Tl2SbBi (P-4m2)

This crystal was derived from In2SbBi (P-4m2; itself made from InSb by substitution) by replacing In by Tl.

Quantum ESPRESSO relaxed the cell in LDA, with PseudoDojo 0.4.1 norm-conserving LDA pseudopotentials, cutoffs of 80 Ry for the orbitals and 320 Ry for the density, and Gaussian smearing of 0.1 eV. A copy was also relaxed with the machine-learned potential SevenNet-l3i5 and PBE (VASP).

Computing times, on virtual CPUs of a shared server
Method | k-points | One run
LDA (Quantum ESPRESSO) | 8×8×6 | 1.8 min on 6 CPUs
PBE (VASP) | 8×8×6 | not given
MS2 (GPAW) | 8×8×6 | not given
SevenNet-l3i5 | n/a | under 1 s on 1 CPU
One run is the wall time to compute the 4-atom cell from scratch, at fixed geometry with those k-points, plus any analysis of its bands, orbitals and charges, which differs between methods.

The density of states is a broadened average over interpolated bands, and can be 20% or more from the value at the Fermi level itself. The Fermi velocity is from interpolated bands, which at times puts it 10 to 20% too low.

The crystal is tetragonal (P-4m2). Its primitive cell in extended XYZ format, in Å:
4
Lattice="4.7188 0 0 0 4.7188 0 0 0 6.6689" pbc="T T T"
Tl 2.359 0 4.954
Tl 0 2.359 1.715
Sb 2.359 2.359 3.334
Bi 0 0 0

Property | Method and value
Formation energy (eV/atom) | LDA gives 0.201, SevenNet-l3i5 gives 0.164, PBE gives 0.165
Volume per atom (Å³) | LDA gives 37.12, SevenNet-l3i5 gives 41.55, PBE gives 41.06
Bulk modulus (GPa) | SevenNet-l3i5 gives 25
Density of states at E_F (states/eV per atom) | LDA gives 0.19, PBE gives 0.22
Highest phonon at Γ (cm⁻¹) | SevenNet-l3i5 gives 109
Mean Fermi velocity (10⁵ m/s) | LDA gives 6.0, PBE gives 5.4

It has no band gap in LDA, and the states at the Fermi level are mainly Bi p and Sb p.

At 0 K, local-orbital rev-vdW-DF2 in the program CP2K finds a vibration that is very soft or unstable. In LDA it is unstable against its elements.